Relaxed structures: CoTiO3

In CoTiO3, a fraction x of the Co atoms was replaced by Ni. Every composition used one cell of 10 atoms with 2 of these sites, and the atoms and the lattice relaxed.

CoTiO3 (R-3), spin-polarized, relaxed in PBEsol:
{"group": "R-3", "cell": {"a": 4.986, "c": 13.805}, "sites": [["Co", "6c", 0, 0, 0.3491], ["O", "18f", 0.012, 0.6963, 0.7529], ["Ti", "6c", 0, 0, 0.146]]}

CoNiTi2O6 (R3), spin-polarized, not the ground state, relaxed in PBEsol:
{"group": "R3", "cell": {"a": 5.008, "c": 13.644}, "sites": [["Co", "3a", 0, 0, 0.3535], ["Ni", "3a", 0, 0, 0.6509], ["O", "9b", 0.0135, 0.7004, 0.7516], ["O", "9b", 0.0311, 0.3538, 0.9135], ["Ti", "3a", 0, 0, 0.1447], ["Ti", "3a", 0, 0, 0.8558]]}
